Relaxed structures: LaAlO3

Biaxial strain was applied to LaAlO3 in the (11-20) plane. Positive strain is tensile. The atoms and the rest of the lattice relaxed, so that the only stress is the imposed one.

LaAlO3 (R-3c), +1% biaxial strain in the (11-20) plane, relaxed in LDA (VASP):
{"group": "C2/c", "cell": {"a": 9.252, "b": 5.268, "c": 5.347, "beta": 125.07}, "sites": [["Al", "4d", 0.25, 0.25, 0.5], ["La", "4e", 0, 0.2498, 0.75], ["O", "4e", 0, 0.2408, 0.25], ["O", "8f", 0.2455, 0.4704, 0.2159]]}

LaAlO3 (R-3c), +2% biaxial strain in the (11-20) plane, relaxed in LDA (VASP):
{"group": "C2/c", "cell": {"a": 9.344, "b": 5.239, "c": 5.4, "beta": 125.07}, "sites": [["Al", "4d", 0.25, 0.25, 0.5], ["La", "4e", 0, 0.2501, 0.75], ["O", "4e", 0, 0.246, 0.25], ["O", "8f", 0.248, 0.4675, 0.2154]]}

LaAlO3 (R-3c), +3% biaxial strain in the (11-20) plane, relaxed in LDA (VASP):
{"group": "C2/c", "cell": {"a": 9.435, "b": 5.212, "c": 5.453, "beta": 125.07}, "sites": [["Al", "4d", 0.25, 0.25, 0.5], ["La", "4e", 0, 0.2502, 0.75], ["O", "4e", 0, 0.2466, 0.25], ["O", "8f", 0.2482, 0.4651, 0.2131]]}

LaAlO3 (R-3c), +3% biaxial strain in the (11-20) plane, other dimensions held, relaxed in LDA (VASP):
{"group": "C2/c", "cell": {"a": 9.435, "b": 5.309, "c": 5.453, "beta": 125.07}, "sites": [["Al", "4d", 0.25, 0.25, 0.5], ["La", "4e", 0, 0.2495, 0.75], ["O", "4e", 0, 0.2346, 0.25], ["O", "8f", 0.2426, 0.4657, 0.208]]}
